Trigonal Pb2Ga2S5 from first principles

Pb2Ga2S5 was built from Ge2Ga2Te5 (P-3m1; itself made from Ge2Sb2Te5 by substitution) by replacing Te by S, then replacing Ge by Pb.

How was it computed?
rev-vdW-DF2: plane-wave DFT (VASP), gave the structure

Computing times, on virtual CPUs of a shared server
Method | k-points | One run
rev-vdW-DF2 (VASP) | 10×10×2 | not given
r2SCAN (GPAW) | 10×10×2 | 3.2 min on 6 CPUs
One run is the wall time to compute the 9-atom cell from scratch, at fixed geometry with those k-points, plus any analysis of its bands, orbitals and charges, which differs between methods.

A machine-learned potential finds that this structure, once disturbed, distorts and gains at least 20 meV per atom. The density of states is a broadened average over interpolated bands, and can be 20% or more from the value at the Fermi level itself. The formation energy's elemental references include the S8 molecule.

Where are the atoms?
{"space_group": "P-3m1 (No. 164)", "abc_angstrom": [3.768, 3.768, 15.992], "angles": [90, 90, 120], "sites": [["Ga", "2c", 0, 0, 0.3423], ["Pb", "2d", 0.6667, 0.3333, 0.12], ["S", "1a", 0, 0, 0], ["S", "2d", 0.3333, 0.6667, 0.2413], ["S", "2d", 0.6667, 0.3333, 0.4097]]}

What is known of its stability?
At 0 K, local-orbital LDA in the program CP2K finds it unstable against strain.

What does the calculation predict?
Formation energy (eV/atom): rev-vdW-DF2 gives −0.563
Volume per atom (Å³): rev-vdW-DF2 gives 21.85
Density of states at E_F (states/eV per atom): rev-vdW-DF2 gives 0.07

It has no band gap in rev-vdW-DF2, and the states at the Fermi level are mainly S p and Pb p.